Trigonal Au2ClBr from first principles

Au2ClBr was built from Cu2ClBr (P3m1; itself made from CuCl by substitution) by replacing Cu by Au.

PBE: plane-wave DFT (GPAW), gave the structure
HSE06: hybrid DFT (VASP), at the PBE geometry
PET-OMat-S: machine-learned potential, relaxed for itself
r2SCAN: meta-GGA DFT (Quantum ESPRESSO), at the PBE geometry

Computing times, on virtual CPUs of a shared server
Method | k-points | One run
PBE (GPAW) | 6×6×1 | 1.9 min on 2 CPUs
r2SCAN (Quantum ESPRESSO) | 6×6×1 | not given
HSE06 (VASP) | 3×3×1 | not given
PET-OMat-S | n/a | under 1 s on 1 CPU
One run is the wall time to compute the 12-atom cell from scratch, at fixed geometry with those k-points, plus any analysis of its bands, orbitals and charges, which differs between methods.

A machine-learned potential finds that this structure, once disturbed, distorts and gains at least 247 meV per atom. The formation energy's elemental references include the Br2 molecule.

The crystal is trigonal (P3m1). Its primitive cell in extended XYZ format, in Å:
12
Lattice="2.0205 3.4996 0 -4.0409 0 0 0 0 23.7621" pbc="T T T"
Cl 0 2.333 0.221
Cl 0 2.333 8.142
Cl 0 0 20.137
Au 0 0 6.686
Au 0 2.333 2.621
Au 0 0 14.616
Au 0 2.333 10.541
Au 0 0 22.529
Au 0 2.333 18.683
Br 0 0 4.179
Br 0 0 12.101
Br 0 2.333 16.176

At 0 K, PET-OMat-S finds it unstable, with imaginary vibration at the zone centre (down to 80i cm⁻¹). In PBE it is unstable against its elements.

Band gap (eV): PBE gives 0.14, HSE06 gives 1.11, r2SCAN gives 0.28
Formation energy (eV/atom): PBE gives 0.065, PET-OMat-S gives −0.004
Volume per atom (Å³): PBE gives 28.00, PET-OMat-S gives 27.58

The PBE gap is so narrow that the bands may be crossed or inverted. Local-orbital vdW-DF-C09 in the program SIESTA has no result, as it relaxes the crystal to another structure.